Computed properties of MgHg2Zn2Te5 (I-4m2)

The starting structure is that of MgHg4Te5 (I-4m2), with 1/2 of the Hg replaced by Zn in one ordered arrangement.

Method
The geometry is from HSE06 (420 eV cutoff) under symmetry constraints. Values from r2SCAN and the machine-learned potential PET-OMat-S follow a separate relaxation.

Computing times, on virtual CPUs of a shared AMD EPYC server
Method | k-points | One run
HSE06 | 5×5×5 | 57 s on 8 CPUs
r2SCAN | 5×5×5 | 1.9 min on 1 CPU
HSEsol | 3×3×3 | 50 s on 2 CPUs
PET-OMat-S | n/a | under 1 s on 1 CPU
One run is the wall time to compute the 10-atom cell from scratch, at fixed geometry with those k-points, plus any analysis of its bands, orbitals and charges, which differs between methods.

Spin-orbit coupling is left out of the properties listed below, though the crystal holds Hg and Te.

Structure
The crystal is tetragonal (I-4m2). Its primitive cell in extended XYZ format, in Å:
10
Lattice="0 -4.5056 0 -4.5056 0 0 2.2528 -2.2528 -15.9789" pbc="T T T"
Mg -2.253 -2.253 0
Zn 0 -4.506 -3.123
Zn -2.253 -2.253 -12.856
Te 0 -2.253 -7.989
Te -2.253 -4.506 -11.395
Te 0 -2.253 -14.333
Te 0 -2.253 -1.646
Te -2.253 -4.506 -4.584
Hg -2.253 -2.253 -6.29
Hg 0 -4.506 -9.689

Properties
Property | Method and value
Band gap (eV) | HSE06 gives 1.12, r2SCAN gives 0.73
Formation energy (eV/atom) | HSE06 gives −0.552, r2SCAN gives −0.498, PET-OMat-S gives −0.416
Volume per atom (Å³) | HSE06 gives 32.44, r2SCAN gives 32.30, PET-OMat-S gives 33.39
Bulk modulus (GPa) | PET-OMat-S gives 36
Harmonic-mean electron mass (m_e) | r2SCAN gives 0.077
Harmonic-mean hole mass (m_e) | r2SCAN gives 0.19

In HSE06 the gap is direct. PBEsol in a DFT program disagrees on the band gap, giving 0.34 eV.

Stability
At 0 K, PBEsol in a DFT program finds no imaginary vibration at the zone centre.